Computed properties of C5Br8F4N2O (C2/c)

C5Br8F4N2O was modelled from C5H8F4N2O (C2/c) by replacing H by Br.

How was it computed?
Structure relaxed by r2SCAN+rVV10 in our DFT code. Also run on that structure: the hybrid HSE06 (our DFT code).

Computing times, on virtual CPUs of a shared AMD EPYC server
Method | k-points | One run
r2SCAN+rVV10 (our DFT code) | 2×2×3 | 34 s on 4 CPUs
r2SCAN (VASP) | 2×2×3 | not given
TM (VASP) | 2×2×3 | not given
Hartree-Fock (VASP) | 1×1×2 | not given
HSE06 (our DFT code) | 1×1×2 | 34 s on 2 CPUs
One run is the wall time to compute the 40-atom cell from scratch, at fixed geometry with those k-points, plus any analysis of its bands, orbitals and charges, which differs between methods.

An atom moved by 1.2 Å as the cell relaxed, so its bonds may not be those that it was built with. The cell's proportions changed by 23% as it relaxed. The formation energy's elemental references include the Br2 molecule and diamond-cubic C.

Where are the atoms?
Monoclinic, C2/c (No. 15), with a = 12.937 Å, b = 14.141 Å, c = 8.578 Å, β = 94.8°
Br 8f (0.1068, 0.1010, 0.532), 8f (0.2084, 0.1126, 0.225), 8f (0.1009, 0.3387, 0.499), 8f (0.3997, 0.2698, 0.065)
C 8f (0.0743, 0.1332, 0.310), 4e (0, 0.2219, 1/4), 8f (0.0278, 0.2871, 0.104)
N 8f (0.0882, 0.3726, 0.161)
O 4e (0, 0.0683, 1/4)
F 8f (0.0993, 0.4288, 0.030), 8f (0.1905, 0.3405, 0.193)

What does the calculation predict?
Property | Method and value
Band gap (eV) | r2SCAN+rVV10 gives 2.95, HSE06 gives 3.97
Formation energy (eV/atom) | r2SCAN+rVV10 gives −0.024
Volume per atom (Å³) | r2SCAN+rVV10 gives 19.55
Harmonic-mean hole mass (m_e) | r2SCAN+rVV10 gives 2.74

In r2SCAN+rVV10 the gap is nearly direct; the valence edge is mainly Br p. Hartree-Fock typically makes a semiconductor's gap 5.9 eV too wide. Hartree-Fock in the program VASP disagrees on the band gap, giving 11.26 eV.

What is known of its stability?
At 0 K, r2SCAN+rVV10 finds a vibration that is very soft or unstable.